Relaxed structures: SeO2

Hydrostatic pressure was applied to SeO2. The atoms and the lattice relaxed at each pressure.

SeO2 (Pmc21), relaxed in HSE06+D3 (VASP):
{"group": "Pmc2_1", "cell": {"a": 5.071, "b": 4.503, "c": 7.806}, "sites": [["O", "2a", 0, 0.2306, 0.6997], ["O", "2b", 0.5, 0.3855, 0.4078], ["O", "4c", 0.2504, 0.1667, 0.0307], ["Se", "2a", 0, 0.1087, 0.5041], ["Se", "2b", 0.5, 0.2593, 0.8774]]}

SeO2 (Pmc21), relaxed in r2SCAN+D3(BJ) (VASP):
{"group": "Pmc2_1", "cell": {"a": 5.085, "b": 4.484, "c": 7.375}, "sites": [["O", "2a", 0, 0.2639, 0.6995], ["O", "2b", 0.5, 0.388, 0.4149], ["O", "4c", 0.2507, 0.1513, 0.0351], ["Se", "2a", 0, 0.1255, 0.4939], ["Se", "2b", 0.5, 0.255, 0.8717]]}

SeO2 (Pmc21), at 1 GPa, relaxed in HSE06+D3 (VASP):
{"group": "Pmc2_1", "cell": {"a": 5.044, "b": 4.457, "c": 7.578}, "sites": [["O", "2a", 0, 0.2448, 0.7007], ["O", "2b", 0.5, 0.3832, 0.4096], ["O", "4c", 0.2506, 0.162, 0.0326], ["Se", "2a", 0, 0.1151, 0.5002], ["Se", "2b", 0.5, 0.2584, 0.8747]]}

SeO2 (Pmc21), at 1 GPa, relaxed in rev-vdW-DF2 (VASP) (doubtful: it relaxed to a cell whose proportions differ from the given one's by over 8%):
{"group": "Pmc2_1", "cell": {"a": 5.118, "b": 4.51, "c": 7.111}, "sites": [["O", "2a", 0, 0.2794, 0.7005], ["O", "2b", 0.5, 0.3853, 0.4177], ["O", "4c", 0.2515, 0.1454, 0.0398], ["Se", "2a", 0, 0.1304, 0.4864], ["Se", "2b", 0.5, 0.257, 0.8663]]}

SeO2 (Pmc21), at 1 GPa, relaxed in r2SCAN+D3(BJ) (VASP):
{"group": "Pmc2_1", "cell": {"a": 5.061, "b": 4.458, "c": 7.2}, "sites": [["O", "2a", 0, 0.2737, 0.6996], ["O", "2b", 0.5, 0.3859, 0.4166], ["O", "4c", 0.2507, 0.1487, 0.037], ["Se", "2a", 0, 0.1285, 0.4903], ["Se", "2b", 0.5, 0.2555, 0.8698]]}

SeO2 (Pmc21), at 2 GPa, relaxed in HSE06+D3 (VASP):
{"group": "Pmc2_1", "cell": {"a": 5.021, "b": 4.432, "c": 7.37}, "sites": [["O", "2a", 0, 0.2575, 0.7007], ["O", "2b", 0.5, 0.3824, 0.4122], ["O", "4c", 0.2507, 0.1572, 0.0345], ["Se", "2a", 0, 0.1201, 0.4959], ["Se", "2b", 0.5, 0.258, 0.8725]]}

SeO2 (Pmc21), at 2 GPa, relaxed in rev-vdW-DF2 (VASP):
{"group": "Pmc2_1", "cell": {"a": 5.095, "b": 4.492, "c": 6.954}, "sites": [["O", "2a", 0, 0.2885, 0.7004], ["O", "2b", 0.5, 0.3847, 0.4198], ["O", "4c", 0.2515, 0.1419, 0.0415], ["Se", "2a", 0, 0.1338, 0.4828], ["Se", "2b", 0.5, 0.2568, 0.8643]]}

SeO2 (Pmc21), at 2 GPa, relaxed in r2SCAN+D3(BJ) (VASP):
{"group": "Pmc2_1", "cell": {"a": 5.041, "b": 4.437, "c": 7.063}, "sites": [["O", "2a", 0, 0.2814, 0.6997], ["O", "2b", 0.5, 0.3843, 0.418], ["O", "4c", 0.2506, 0.1466, 0.0385], ["Se", "2a", 0, 0.1309, 0.4874], ["Se", "2b", 0.5, 0.2559, 0.8681]]}

SeO2 (Pmc21), at 4 GPa, relaxed in HSE06+D3 (VASP):
{"group": "Pmc2_1", "cell": {"a": 4.98, "b": 4.398, "c": 7.068}, "sites": [["O", "2a", 0, 0.2757, 0.7007], ["O", "2b", 0.5, 0.3816, 0.4163], ["O", "4c", 0.2507, 0.1501, 0.0375], ["Se", "2a", 0, 0.1272, 0.4893], ["Se", "2b", 0.5, 0.2573, 0.8691]]}

SeO2 (Pmc21), at 4 GPa, relaxed in rev-vdW-DF2 (VASP):
{"group": "Pmc2_1", "cell": {"a": 5.053, "b": 4.449, "c": 6.753}, "sites": [["O", "2a", 0, 0.2994, 0.7012], ["O", "2b", 0.5, 0.3817, 0.4213], ["O", "4c", 0.2513, 0.1392, 0.0441], ["Se", "2a", 0, 0.1379, 0.4782], ["Se", "2b", 0.5, 0.257, 0.8614]]}

SeO2 (Pmc21), at 4 GPa, relaxed in r2SCAN+D3(BJ) (VASP):
{"group": "Pmc2_1", "cell": {"a": 5.005, "b": 4.397, "c": 6.867}, "sites": [["O", "2a", 0, 0.2917, 0.7003], ["O", "2b", 0.5, 0.3809, 0.4194], ["O", "4c", 0.2505, 0.1447, 0.0409], ["Se", "2a", 0, 0.1341, 0.4833], ["Se", "2b", 0.5, 0.2566, 0.8656]]}
